Relaxed structures: BaAu2P4

In BaAu2P4, one P atom in 16 was replaced by Sn, Sb or Pb. All runs used one cell of 28 atoms, in which the atoms and the lattice relaxed.

BaAu2P4 (Fddd), relaxed in r2SCAN+rVV10:
{"group": "Fddd", "origin": 2, "cell": {"a": 6.496, "b": 8.933, "c": 21.854}, "sites": [["Au", "16g", 0.125, 0.125, 0.4611], ["Ba", "8b", 0.125, 0.125, 0.625], ["P", "32h", 0.0637, 0.0102, 0.0469]]}

Sn substituting for P in BaAu2P4 (Fddd), 1 in 16, relaxed in r2SCAN:
28
Lattice="-6.4173 0.0064 -0.0004 -0.0086 9.2289 0.0771 0.0049 -4.7084 -11.3284" pbc="T T T"
Ba -3.204 -4.598 -11.287
Ba -0.005 -0.181 -11.281
P -6.067 -3.69 -9.671
P -2.76 0.942 -9.575
P -0.376 3.448 -9.624
Au -4.759 2.223 -9.495
P -3.608 -1.087 -9.397
Au -1.635 -2.42 -9.343
Au -0.025 -0.128 -7.56
P -1.974 1.188 -7.525
P -1.012 3.147 -7.534
Au -2.997 4.447 -7.504
P -4.341 -1.146 -7.321
Sn -5.305 5.688 -7.132
Ba -4.767 2.178 -5.686
Ba -1.792 -2.27 -5.564
P -1.251 1.292 -3.871
P -2.016 3.354 -3.857
P -5.246 -1.267 -3.815
Au -3.25 0.02 -3.667
Au -0.009 4.598 -3.696
P -4.463 5.913 -3.728
Au -4.835 2.327 -1.966
P -0.421 1.058 -1.825
P -2.827 3.581 -1.794
Au -1.634 6.941 -1.811
P -3.608 5.633 -1.702
P -6.066 8.238 -1.699

Sn substituting for P in BaAu2P4 (Fddd), 1 in 16, relaxed in PBEsol (doubtful: it relaxed to a cell whose proportions differ from the given one's by over 8%):
28
Lattice="-6.6024 -0.0018 -0.0483 0.003 8.8124 0.1099 -0.0854 -4.5407 -10.7988" pbc="T T T"
Ba -3.373 -4.413 -10.806
P -6.343 -3.512 -9.321
P -2.888 0.915 -9.16
P -0.406 3.205 -9.172
P -3.774 -1.101 -9.026
Au -4.927 2.101 -8.958
Au -1.754 -2.335 -8.882
Au -0.099 -0.229 -7.24
Au -3.185 4.126 -7.225
P -2.074 1.031 -7.099
P -1.111 3.003 -7.089
P -4.54 -1.081 -6.952
Sn -5.49 5.34 -6.767
Ba -4.989 1.964 -5.383
Ba -1.982 6.515 -5.262
P -5.378 -1.151 -3.717
P -1.302 1.19 -3.735
P -2.091 3.249 -3.725
P -4.634 5.593 -3.603
Au -0.041 4.395 -3.474
Au -3.312 -0.017 -3.447
Au -4.988 2.235 -1.931
Au -1.69 6.644 -1.796
P -0.429 1.074 -1.683
P -2.929 3.371 -1.665
P -3.7 5.43 -1.589
P -6.262 7.819 -1.581
Ba -6.594 4.42 -0.009

Sn substituting for P in BaAu2P4 (Fddd), 1 in 16, relaxed in r2SCAN+rVV10:
28
Lattice="-6.4734 0.0039 -0.0053 -0.0051 9.0739 0.0596 -0.0055 -4.6101 -11.0696" pbc="T T T"
Ba -3.247 -4.498 -11.042
Ba -0.016 -0.137 -11.038
P -6.131 -3.599 -9.481
P -2.788 0.959 -9.381
P -0.382 3.39 -9.428
Au -4.801 2.208 -9.261
P -3.646 -1.065 -9.215
Au -1.652 -2.357 -9.121
Au -0.037 -0.132 -7.406
Au -3.042 4.369 -7.372
P -1.994 1.166 -7.331
P -1.027 3.122 -7.337
P -4.386 -1.096 -7.142
Sn -5.347 5.592 -6.97
Ba -4.818 2.136 -5.55
Ba -1.817 -2.246 -5.446
P -5.29 -1.229 -3.759
P -1.265 1.259 -3.817
P -2.037 3.319 -3.803
P -4.503 5.797 -3.678
Au -3.274 0.017 -3.575
Au -0.012 4.524 -3.613
Au -4.878 2.295 -1.943
P -0.425 1.066 -1.771
Au -1.646 6.832 -1.8
P -2.853 3.512 -1.739
P -3.637 5.563 -1.652
P -6.118 8.091 -1.664

Sb substituting for P in BaAu2P4 (Fddd), 1 in 16, relaxed in r2SCAN:
28
Lattice="-6.4864 0.0082 0.0206 -0.0112 9.1599 0.1029 0.0398 -4.7062 -11.2713" pbc="T T T"
Ba -3.176 -4.664 -11.255
P -6.107 -3.682 -9.614
P -2.769 0.922 -9.487
P -0.333 3.373 -9.526
P -3.59 -1.123 -9.387
Au -4.785 2.17 -9.365
Au -1.621 -2.44 -9.321
Au -6.448 -0.085 -7.509
P -1.968 1.13 -7.43
P -1.074 3.138 -7.447
Au -3.047 4.409 -7.433
P -4.359 -1.152 -7.314
Sb -5.327 5.671 -7.095
Ba -4.841 2.165 -5.565
Ba -1.777 -2.242 -5.518
P -5.28 -1.252 -3.792
P -1.266 1.256 -3.819
P -2.027 3.323 -3.806
P -4.523 5.845 -3.698
Au -3.27 0.002 -3.618
Au -0.017 4.555 -3.635
Au -4.875 2.29 -1.914
P -0.397 1.035 -1.784
Au -1.648 6.871 -1.813
P -2.862 3.529 -1.748
P -3.634 5.59 -1.679
P -6.132 8.136 -1.648
Ba -6.487 4.541 0.062

Sb substituting for P in BaAu2P4 (Fddd), 1 in 16, relaxed in PBEsol:
28
Lattice="-6.5909 0.0072 0.0111 -0.0103 8.8073 0.0776 0.025 -4.499 -10.8134" pbc="T T T"
Ba -3.252 -4.437 -10.789
P -6.213 -3.486 -9.301
P -2.815 0.942 -9.163
P -0.339 3.218 -9.192
P -3.654 -1.098 -9.055
Au -1.638 -2.32 -8.903
Au -4.857 2.114 -8.946
Au -6.57 -0.106 -7.259
Au -3.119 4.228 -7.206
P -2.006 1.055 -7.102
P -1.093 3.058 -7.107
P -4.432 -1.039 -6.986
Sb -5.416 5.436 -6.801
Ba -1.842 -2.186 -5.332
Ba -4.938 2.069 -5.341
P -5.367 -1.155 -3.689
P -1.287 1.184 -3.719
P -2.074 3.245 -3.708
P -4.599 5.592 -3.605
Au -0.029 4.392 -3.471
Au -3.316 0.002 -3.438
Au -4.96 2.22 -1.88
Au -1.679 6.626 -1.8
P -0.414 1.053 -1.673
P -2.909 3.371 -1.645
P -3.699 5.429 -1.578
P -6.234 7.805 -1.57
Ba -0.011 4.392 0.029

Sb substituting for P in BaAu2P4 (Fddd), 1 in 16, relaxed in r2SCAN+rVV10:
28
Lattice="-6.5312 0.0078 0.0168 -0.0109 9.0164 0.0852 0.034 -4.6133 -11.0355" pbc="T T T"
Ba -3.213 -4.566 -11.017
P -6.153 -3.597 -9.443
P -0.34 3.318 -9.354
P -2.793 0.935 -9.316
P -3.621 -1.105 -9.219
Au -4.82 2.154 -9.162
Au -1.631 -2.383 -9.117
Au -6.505 -0.088 -7.372
P -1.987 1.108 -7.261
P -1.084 3.111 -7.274
Au -3.078 4.344 -7.307
P -4.396 -1.105 -7.15
Sb -5.363 5.58 -6.948
Ba -4.879 2.133 -5.455
Ba -1.793 -2.217 -5.418
P -1.274 1.231 -3.771
P -2.045 3.294 -3.758
P -5.315 -1.213 -3.738
Au -0.019 4.491 -3.56
P -4.552 5.744 -3.649
Au -3.288 0.005 -3.539
Au -4.91 2.264 -1.891
Au -1.658 6.773 -1.799
P -0.403 1.045 -1.735
P -2.881 3.469 -1.699
P -3.66 5.527 -1.63
P -6.173 8.007 -1.616
Ba -0.005 4.472 0.034

Pb substituting for P in BaAu2P4 (Fddd), 1 in 16, relaxed in r2SCAN:
28
Lattice="-6.3999 0.001 0.0083 -0.0019 9.2616 0.0788 0.0137 -4.728 -11.3821" pbc="T T T"
Ba -3.183 -4.59 -11.328
Ba 0.012 -0.215 -11.329
P -6.04 -3.719 -9.745
P -0.364 3.46 -9.699
P -2.731 0.937 -9.637
Au -4.729 2.222 -9.57
Au -1.61 -2.434 -9.364
P -3.581 -1.092 -9.411
Au -0.025 -0.147 -7.596
P -1.954 1.193 -7.588
P -0.971 3.138 -7.605
Au -2.923 4.487 -7.548
P -4.295 -1.096 -7.333
Pb -5.332 5.688 -7.061
Ba -4.701 2.132 -5.743
Ba -1.816 -2.237 -5.543
P -1.252 1.292 -3.893
P -2.011 3.358 -3.878
P -5.243 -1.28 -3.805
Au -3.255 0.024 -3.662
Au -0.008 4.604 -3.718
P -4.455 5.932 -3.718
Au -4.822 2.326 -1.982
P -0.428 1.063 -1.844
P -2.815 3.584 -1.811
Au -1.634 6.962 -1.8
P -3.596 5.636 -1.701
P -6.056 8.267 -1.69

Pb substituting for P in BaAu2P4 (Fddd), 1 in 16, relaxed in PBEsol:
28
Lattice="-6.4997 -0.0107 0.0183 0.0147 8.907 0.0051 0.0238 -4.4607 -10.8725" pbc="T T T"
Ba -3.239 -4.324 -10.85
Ba 0.014 -0.068 -10.848
P -6.14 -3.506 -9.413
P -2.736 1 -9.269
P -0.344 3.331 -9.346
Au -4.751 2.225 -9.099
P -3.615 -1.02 -9.049
Au -1.602 -2.273 -8.912
Au -2.998 4.336 -7.382
Au -0.017 -0.154 -7.288
P -1.956 1.158 -7.207
P -0.974 3.116 -7.236
P -4.322 -0.935 -6.969
Pb -5.395 5.524 -6.791
Ba -4.759 2.1 -5.483
Ba -1.861 6.707 -5.305
P -1.265 1.228 -3.8
P -2.041 3.291 -3.775
P -5.32 -1.184 -3.683
P -4.508 5.672 -3.63
Au -3.292 0.033 -3.478
Au -0.004 4.451 -3.547
Au -4.895 2.268 -1.943
Au -1.628 6.72 -1.813
P -0.435 1.1 -1.734
P -2.848 3.43 -1.702
P -3.63 5.486 -1.601
P -6.122 7.943 -1.634

Pb substituting for P in BaAu2P4 (Fddd), 1 in 16, relaxed in r2SCAN+rVV10:
28
Lattice="-6.4557 -0.0057 0.0086 0.0077 9.1065 0.0616 0.0098 -4.63 -11.1148" pbc="T T T"
Ba -3.214 -4.497 -11.082
Ba 0.014 -0.166 -11.078
P -6.094 -3.636 -9.556
P -0.358 3.402 -9.488
P -2.745 0.956 -9.431
Au -4.758 2.205 -9.317
P -3.604 -1.07 -9.226
Au -1.612 -2.372 -9.134
Au -0.024 -0.152 -7.433
P -1.963 1.17 -7.379
P -0.987 3.118 -7.395
Au -2.971 4.415 -7.424
P -4.328 -1.049 -7.153
Pb -5.372 5.602 -6.892
Ba -4.752 2.106 -5.59
Ba -1.84 -2.225 -5.416
P -1.267 1.254 -3.837
P -2.029 3.319 -3.819
P -5.286 -1.25 -3.746
P -4.492 5.806 -3.658
Au -3.28 0.015 -3.569
Au -0.008 4.526 -3.624
Au -4.863 2.29 -1.953
P -0.427 1.068 -1.788
Au -1.637 6.849 -1.785
P -2.837 3.507 -1.749
P -3.616 5.561 -1.641
P -6.099 8.111 -1.649
